Tl2MnVF7 (Imma)

The starting structure is that of Na2NiVF7 (Imma), with Ni replaced by Mn, and Na replaced by Tl.

Method
VASP relaxed the atoms and the lattice in PBE+U, with PBE PAW potentials (F, V_pv, Mn_pv, Tl_d), a 520 eV cutoff, Gaussian smearing of 0.05 eV, U = 3.25 eV on V d, U = 3.9 eV on Mn d and 4×4×4 k-points along the computed cell's own vectors. r2SCAN was run once at that geometry, with no U, from the same starting spins. The spins are collinear and spin–orbit coupling is left out, so no moment has an orbital part. An atom's moment is the part within a sphere round it, so the atoms' moments needn't add up to the cell's. In a test, such moments on V to Ni lay typically 0.2 to 0.4 μB from measured ordered moments. In a test, a search of spin orders like the one below ended with antiparallel spins for three in four known antiferromagnets, and with parallel ones for seven in eight ferromagnets.

Computing times, on virtual CPUs of a shared server
Method | k-points | Work | Runs | Total CPU time
PBE+U (VASP) | 4×4×4 | 1 cell of 22 atoms, relaxed | 4 | 28 h
r2SCAN (VASP) | 4×4×4 | 1 cell of 22 atoms, fixed geometry | 1 | 16 h
A total includes any relaxation, mostly from another method's geometry, and further runs for band edges, spin states, other properties or references, whose cells and meshes can differ.

The PBE+U formation energy is against the pure elements, each relaxed by the same method but with no U on V or Mn. It includes the fitted corrections of Wang et al. (2021) that the Materials Project uses: −0.462 eV for each F, −1.700 eV for each V and −1.668 eV for each Mn. In a test on known compounds, such values lay typically 0.05 eV per atom from measured enthalpies, and over 0.18 in one case of ten. It doesn't show whether the crystal is stable against other compounds.

Results
Net spin moment of the 22-atom cell: PBE+U gives 14.00 μB, r2SCAN gives 14.00 μB
Formation energy: PBE+U gives −2.761 eV/atom
Volume: PBE+U gives 17.00 Å³ per atom

In PBE+U the state given has parallel spins, and a gap at the computed k-points. Its spins started with sizes of 3 μB on V and 5 μB on Mn. The crystal was first relaxed from a start with parallel spins, and two other patterns of signs were then tried at that geometry. The first state is the one given. The nearest other had antiparallel spins that don't cancel, with a net moment of 6.00 μB for this cell, and lay 2 meV per atom of Mn or V above it. So small a difference leaves the true order open. The relaxation kept the symmetry of the atoms and their starting spins. Any distortions of under 0.02 Å were then averaged out.

Structure
The crystal is orthorhombic, Imma (No. 74), with a = 7.957 Å, b = 11.063 Å, c = 8.495 Å. These and the sites are of the conventional cell, and the computed one has 22 atoms.

Element | Site | Position | Spin moment in PBE+U (μB) | Spin moment in r2SCAN (μB)
F | 4e | 0, 1/4, 0.1541 | 0.03 | 0.05
F | 8h | 0, 0.0851, 0.7023 | 0.00 | 0.00
F | 16j | 0.3203, 0.1130, 0.0762 | 0.02 | 0.03
V | 4b | 0, 0, 1/2 | 1.92 | 1.89
Mn | 4c | 1/4, 1/4, 1/4 | 4.69 | 4.63
Tl | 4d | 1/4, 1/4, 3/4 | 0.00 | 0.00
Tl | 4a | 0, 0, 0 | 0.00 | 0.00